Relaxed structures: HfTaC2

In HfTaC2, every Ta atom was replaced by Ti or Nb. Each began in the structure of HfTaC2, and the atoms and the lattice relaxed within its symmetry.

HfNbC2 (P4/mmm), relaxed in WC (ABINIT):
{"group": "P4/mmm", "cell": {"a": 3.209, "c": 4.519}, "sites": [["C", "1b", 0, 0, 0.5], ["C", "1c", 0.5, 0.5, 0], ["Hf", "1d", 0.5, 0.5, 0.5], ["Nb", "1a", 0, 0, 0]]}
